Relaxed structures: BaPdZn2Ga

In BaPdZn2Ga at 2 GPa, every Ga atom was replaced by Al, Ge, In or Sn. Each began in the structure of BaPdZn2Ga, and the atoms and the lattice relaxed at 2 GPa within its symmetry.

BaPdZn2Ga (Imm2), at 2 GPa, relaxed in BEEF-vdW (VASP):
{"group": "Imm2", "cell": {"a": 4.586, "b": 4.598, "c": 10.435}, "sites": [["Ba", "2a", 0, 0, 0.0007], ["Ga", "2a", 0, 0, 0.3685], ["Pd", "2b", 0, 0.5, 0.7529], ["Zn", "2a", 0, 0, 0.6299], ["Zn", "2b", 0, 0.5, 0.252]]}

BaPdZn2Ga (Imm2), at 2 GPa, relaxed in HSE06 (our DFT code):
{"group": "Imm2", "cell": {"a": 4.548, "b": 4.556, "c": 10.346}, "sites": [["Ba", "2a", 0, 0, 0.9997], ["Ga", "2a", 0, 0, 0.6347], ["Pd", "2b", 0, 0.5, 0.7463], ["Zn", "2a", 0, 0, 0.3679], ["Zn", "2b", 0, 0.5, 0.2475]]}

BaPdZn2Ga (Imm2), at 2 GPa, relaxed in HSE12s (our DFT code):
{"group": "Imm2", "cell": {"a": 4.568, "b": 4.577, "c": 10.324}, "sites": [["Ba", "2a", 0, 0, 0.9998], ["Ga", "2a", 0, 0, 0.6352], ["Pd", "2b", 0, 0.5, 0.7461], ["Zn", "2a", 0, 0, 0.3679], ["Zn", "2b", 0, 0.5, 0.247]]}

BaPdZn2Ga (Imm2), at 2 GPa, relaxed in rev-vdW-DF2 (CP2K):
{"group": "Imm2", "cell": {"a": 4.512, "b": 4.534, "c": 10.433}, "sites": [["Ba", "2a", 0, 0, 0.0009], ["Ga", "2a", 0, 0, 0.3677], ["Pd", "2b", 0, 0.5, 0.7518], ["Zn", "2a", 0, 0, 0.6315], ["Zn", "2b", 0, 0.5, 0.2521]]}

BaPdZn2Al (Imm2), at 2 GPa, relaxed in r2SCAN (our DFT code):
{"group": "Imm2", "cell": {"a": 4.464, "b": 4.559, "c": 10.424}, "sites": [["Al", "2a", 0, 0, 0.3634], ["Ba", "2a", 0, 0, 0.003], ["Pd", "2b", 0, 0.5, 0.7527], ["Zn", "2a", 0, 0, 0.6325], ["Zn", "2b", 0, 0.5, 0.2523]]}

BaPdZn2Al (Imm2), at 2 GPa, relaxed in BEEF-vdW (VASP):
{"group": "Imm2", "cell": {"a": 4.544, "b": 4.651, "c": 10.414}, "sites": [["Al", "2a", 0, 0, 0.3653], ["Ba", "2a", 0, 0, 0.0027], ["Pd", "2b", 0, 0.5, 0.7544], ["Zn", "2a", 0, 0, 0.6275], ["Zn", "2b", 0, 0.5, 0.254]]}

BaPdZn2Al (Imm2), at 2 GPa, relaxed in HSE12s (our DFT code):
{"group": "Imm2", "cell": {"a": 4.513, "b": 4.628, "c": 10.414}, "sites": [["Al", "2a", 0, 0, 0.3623], ["Ba", "2a", 0, 0, 0.0022], ["Pd", "2b", 0, 0.5, 0.7547], ["Zn", "2a", 0, 0, 0.6316], ["Zn", "2b", 0, 0.5, 0.2531]]}

BaPdZn2Al (Imm2), at 2 GPa, relaxed in rev-vdW-DF2 (CP2K):
{"group": "Imm2", "cell": {"a": 4.478, "b": 4.596, "c": 10.434}, "sites": [["Al", "2a", 0, 0, 0.3651], ["Ba", "2a", 0, 0, 0.003], ["Pd", "2b", 0, 0.5, 0.7528], ["Zn", "2a", 0, 0, 0.63], ["Zn", "2b", 0, 0.5, 0.253]]}

BaPdZn2Ge (Imm2), at 2 GPa, relaxed in r2SCAN (our DFT code):
{"group": "Imm2", "cell": {"a": 4.46, "b": 4.585, "c": 10.152}, "sites": [["Ba", "2a", 0, 0, 0.0016], ["Ge", "2a", 0, 0, 0.6328], ["Pd", "2b", 0, 0.5, 0.7425], ["Zn", "2a", 0, 0, 0.3697], ["Zn", "2b", 0, 0.5, 0.2496]]}

BaPdZn2Ge (Imm2), at 2 GPa, relaxed in BEEF-vdW (VASP):
{"group": "Imm2", "cell": {"a": 4.547, "b": 4.672, "c": 10.242}, "sites": [["Ba", "2a", 0, 0, 0.0016], ["Ge", "2a", 0, 0, 0.6319], ["Pd", "2b", 0, 0.5, 0.7414], ["Zn", "2a", 0, 0, 0.3716], ["Zn", "2b", 0, 0.5, 0.2496]]}

BaPdZn2Ge (Imm2), at 2 GPa, relaxed in HSE12s (our DFT code):
{"group": "Imm2", "cell": {"a": 4.491, "b": 4.645, "c": 10.158}, "sites": [["Ba", "2a", 0, 0, 0.0025], ["Ge", "2a", 0, 0, 0.634], ["Pd", "2b", 0, 0.5, 0.7406], ["Zn", "2a", 0, 0, 0.3719], ["Zn", "2b", 0, 0.5, 0.247]]}

BaPdZn2Ge (Imm2), at 2 GPa, relaxed in rev-vdW-DF2 (CP2K):
{"group": "Imm2", "cell": {"a": 4.519, "b": 4.617, "c": 10.229}, "sites": [["Ba", "2a", 0, 0, 0.0009], ["Ge", "2a", 0, 0, 0.6318], ["Pd", "2b", 0, 0.5, 0.7431], ["Zn", "2a", 0, 0, 0.3685], ["Zn", "2b", 0, 0.5, 0.2518]]}

BaPdZn2In (Imm2), at 2 GPa, relaxed in r2SCAN (our DFT code):
{"group": "Imm2", "cell": {"a": 4.645, "b": 4.686, "c": 10.426}, "sites": [["Ba", "2a", 0, 0, 0.0027], ["In", "2a", 0, 0, 0.372], ["Pd", "2b", 0, 0.5, 0.7423], ["Zn", "2a", 0, 0, 0.6425], ["Zn", "2b", 0, 0.5, 0.2444]]}

BaPdZn2In (Imm2), at 2 GPa, relaxed in BEEF-vdW (VASP):
{"group": "Imm2", "cell": {"a": 4.759, "b": 4.806, "c": 10.448}, "sites": [["Ba", "2a", 0, 0, 0.0018], ["In", "2a", 0, 0, 0.3735], ["Pd", "2b", 0, 0.5, 0.7423], ["Zn", "2a", 0, 0, 0.6425], ["Zn", "2b", 0, 0.5, 0.2438]]}

BaPdZn2In (Imm2), at 2 GPa, relaxed in HSE12s (our DFT code):
{"group": "Imm2", "cell": {"a": 4.744, "b": 4.764, "c": 10.328}, "sites": [["Ba", "2a", 0, 0, 0.0012], ["In", "2a", 0, 0, 0.3699], ["Pd", "2b", 0, 0.5, 0.7435], ["Zn", "2a", 0, 0, 0.6433], ["Zn", "2b", 0, 0.5, 0.246]]}

BaPdZn2In (Imm2), at 2 GPa, relaxed in rev-vdW-DF2 (CP2K):
{"group": "Imm2", "cell": {"a": 4.688, "b": 4.725, "c": 10.429}, "sites": [["Ba", "2a", 0, 0, 0.0022], ["In", "2a", 0, 0, 0.3737], ["Pd", "2b", 0, 0.5, 0.7423], ["Zn", "2a", 0, 0, 0.6421], ["Zn", "2b", 0, 0.5, 0.2436]]}

BaPdZn2Sn (Imm2), at 2 GPa, relaxed in r2SCAN (our DFT code):
{"group": "Imm2", "cell": {"a": 4.662, "b": 4.722, "c": 10.304}, "sites": [["Ba", "2a", 0, 0, 0.0006], ["Pd", "2b", 0, 0.5, 0.751], ["Sn", "2a", 0, 0, 0.6289], ["Zn", "2a", 0, 0, 0.3582], ["Zn", "2b", 0, 0.5, 0.2573]]}

BaPdZn2Sn (Imm2), at 2 GPa, relaxed in BEEF-vdW (VASP):
{"group": "Imm2", "cell": {"a": 4.756, "b": 4.818, "c": 10.379}, "sites": [["Ba", "2a", 0, 0, 0.0012], ["Pd", "2b", 0, 0.5, 0.7502], ["Sn", "2a", 0, 0, 0.6278], ["Zn", "2a", 0, 0, 0.3589], ["Zn", "2b", 0, 0.5, 0.258]]}

BaPdZn2Sn (Imm2), at 2 GPa, relaxed in HSE06 (our DFT code):
{"group": "Imm2", "cell": {"a": 4.687, "b": 4.777, "c": 10.292}, "sites": [["Ba", "2a", 0, 0, 0.002], ["Pd", "2b", 0, 0.5, 0.749], ["Sn", "2a", 0, 0, 0.63], ["Zn", "2a", 0, 0, 0.3595], ["Zn", "2b", 0, 0.5, 0.2556]]}

BaPdZn2Sn (Imm2), at 2 GPa, relaxed in HSE12s (our DFT code):
{"group": "Imm2", "cell": {"a": 4.696, "b": 4.792, "c": 10.292}, "sites": [["Ba", "2a", 0, 0, 0.0021], ["Pd", "2b", 0, 0.5, 0.7486], ["Sn", "2a", 0, 0, 0.6304], ["Zn", "2a", 0, 0, 0.3598], ["Zn", "2b", 0, 0.5, 0.2551]]}

BaPdZn2Sn (Imm2), at 2 GPa, relaxed in rev-vdW-DF2 (CP2K):
{"group": "Imm2", "cell": {"a": 4.718, "b": 4.777, "c": 10.355}, "sites": [["Ba", "2a", 0, 0, 0.0006], ["Pd", "2b", 0, 0.5, 0.7525], ["Sn", "2a", 0, 0, 0.6265], ["Zn", "2a", 0, 0, 0.3564], ["Zn", "2b", 0, 0.5, 0.2601]]}
